Relaxed structures: SrCu2Sb2

Films of SrCu2Sb2 with (100) faces were cut to different thicknesses. Each has the bulk's composition, and bare surfaces. Indices refer to the conventional cell of the ordered crystal (P4/nmm). The in-plane lattice was held at the bulk's, and all atoms relaxed.

The (100) surface of SrCu2Sb2 (P4/nmm), 4.5 Å film, relaxed in PBEsol (VASP):
10
Lattice="4.5235 0 0 0 10.6648 0 0 0 15.262" pbc="T T F"
Sb 0 5.407 6.172
Sb 2.262 9.113 6.468
Sr 2.262 2.951 6.625
Cu 2.262 6.504 6.699
Cu 0 10.341 7.076
Cu 2.262 0.324 8.186
Cu 0 4.161 8.563
Sr 0 7.714 8.637
Sb 0 1.552 8.794
Sb 2.262 5.258 9.09

The (100) surface of SrCu2Sb2 (P4/nmm), 6.8 Å film, relaxed in PBEsol (VASP):
15
Lattice="4.5235 0 0 0 10.6648 0 0 0 17.524" pbc="T T F"
Sb 0 5.336 6.314
Sb 2.262 9.34 6.353
Sr 2.262 2.671 6.597
Cu 2.262 6.759 6.562
Cu 0 10.427 6.936
Sb 0 1.517 8.762
Cu 0 4.113 8.762
Sb 2.262 5.38 8.762
Sr 0 7.944 8.762
Cu 2.262 10.55 8.762
Cu 0 10.427 10.588
Sr 2.262 2.671 10.927
Cu 2.262 6.759 10.962
Sb 0 5.336 11.21
Sb 2.262 9.34 11.171

The (100) surface of SrCu2Sb2 (P4/nmm), 9.0 Å film, relaxed in PBEsol (VASP):
20
Lattice="4.5235 0 0 0 10.6648 0 0 0 19.786" pbc="T T F"
Sb 0 5.346 6.309
Sb 2.262 9.349 6.315
Cu 2.262 6.759 6.55
Sr 2.262 2.569 6.665
Cu 0 10.464 6.939
Cu 2.262 10.619 8.62
Cu 0 3.988 8.651
Sb 2.262 5.335 8.733
Sr 0 7.985 8.682
Sb 0 1.425 8.887
Sb 2.262 9.24 10.899
Sr 2.262 2.68 11.104
Sb 0 5.33 11.053
Cu 2.262 6.676 11.135
Cu 0 0.046 11.166
Cu 2.262 0.201 12.847
Sr 0 8.096 13.121
Cu 0 3.906 13.236
Sb 0 1.316 13.471
Sb 2.262 5.319 13.477
